AuAg7InBi (Pm)

This crystal was built from AuAg7InSn (Pm; itself made from Ag4In by substitution) by replacing Sn by Bi.

PBEsol: plane-wave DFT (VASP), gave the structure
MACE-MPA-0: machine-learned potential, relaxed for itself
LAK: meta-GGA DFT (VASP), relaxed for itself

Computing times, on virtual CPUs of a shared Intel Xeon server
Method | k-points | One run
PBEsol (VASP) | 7×11×3 | 3.3 min on 2 CPUs
LAK (VASP) | 7×11×3 | 4.4 min on 8 CPUs
MACE-MPA-0 | n/a | under 1 s on 1 CPU
One run is the wall time to compute the 10-atom cell from scratch, at fixed geometry with those k-points, plus any analysis of its bands, orbitals and charges, which differs between methods.

The cell's proportions changed by 69% as it relaxed. The relaxed crystal lies within 0.1 Å of the higher symmetry Amm2. In a test of crystals so near a higher symmetry, about one in twenty had stopped over 1 meV per atom short of its minimum. The density of states is a broadened average over interpolated bands, and can be 20% or more from the value at the Fermi level itself.

data_AuAg7InBi
_symmetry_space_group_name_H-M 'Pm'
_symmetry_Int_Tables_number 6
_cell_length_a 4.125
_cell_length_b 3.919
_cell_length_c 12.087
_cell_angle_alpha 90
_cell_angle_beta 99.71
_cell_angle_gamma 90
loop_
_atom_site_label
_atom_site_fract_x
_atom_site_fract_y
_atom_site_fract_z
Ag1 0.6196 0 0.2406
Ag2 0.2073 0 0.4145
Ag3 0.7941 0 0.5879
Ag4 0.3797 0 0.7589
Ag5 0.7078 0.5 0.4157
Ag6 0.294 0.5 0.5874
Ag7 0.8815 0.5 0.7622
In1 0.4696 0.5 0.9369
Bi1 0.0253 0 0.0536
Au1 0.1211 0.5 0.2424

Formation energy (eV/atom): PBEsol gives 0.034, MACE-MPA-0 gives 0.028, LAK gives 0.039
Volume per atom (Å³): PBEsol gives 19.26, MACE-MPA-0 gives 20.73, LAK gives 22.20
Bulk modulus (GPa): MACE-MPA-0 gives 55
Density of states at E_F (states/eV per atom): PBEsol gives 0.29, LAK gives 0.29

It has no band gap in PBEsol.

At 0 K, MACE-MPA-0 finds no imaginary vibration in a supercell of 40 atoms. In PBEsol it is unstable against its elements.